Relaxed structures: Al2PSb

In Al2PSb, one P atom in 9 was replaced by Si or S. All runs used one cell of 36 atoms, in which the atoms and the lattice relaxed.

Si substituting for P in Al2PSb (P3m1), 1 in 9, relaxed in PBEsol (VASP):
{"group": "R3m", "cell": {"a": 12.24, "c": 20.51}, "sites": [["Al", "3a", 0, 0, 0.0455], ["Al", "3a", 0, 0, 0.3797], ["Al", "3a", 0, 0, 0.7128], ["Al", "9b", 0.1099, 0.555, 0.8981], ["Al", "9b", 0.1105, 0.5553, 0.2308], ["Al", "9b", 0.1106, 0.5553, 0.5635], ["Al", "18c", 0.0007, 0.3321, 0.045], ["P", "3a", 0, 0, 0.2637], ["P", "3a", 0, 0, 0.5965], ["P", "18c", 0.0006, 0.3325, 0.2627], ["Sb", "9b", 0.1091, 0.5546, 0.4323], ["Sb", "9b", 0.1098, 0.5549, 0.0997], ["Sb", "9b", 0.1108, 0.2215, 0.1015], ["Si", "3a", 0, 0, 0.9283]]}

S substituting for P in Al2PSb (P3m1), 1 in 9, relaxed in PBEsol (VASP):
{"group": "R3m", "cell": {"a": 12.364, "c": 20.128}, "sites": [["Al", "3a", 0, 0, 0.0466], ["Al", "3a", 0, 0, 0.3795], ["Al", "3a", 0, 0, 0.7146], ["Al", "9b", 0.1022, 0.5511, 0.5647], ["Al", "9b", 0.1106, 0.2213, 0.5642], ["Al", "9b", 0.1107, 0.2215, 0.23], ["Al", "18c", 0.0014, 0.3334, 0.3805], ["P", "3a", 0, 0, 0.2617], ["P", "3a", 0, 0, 0.5968], ["P", "18c", 0.0017, 0.3338, 0.2626], ["S", "3a", 0, 0, 0.9287], ["Sb", "9b", 0.1105, 0.221, 0.4323], ["Sb", "9b", 0.1108, 0.5554, 0.7636], ["Sb", "9b", 0.1111, 0.2222, 0.7662]]}
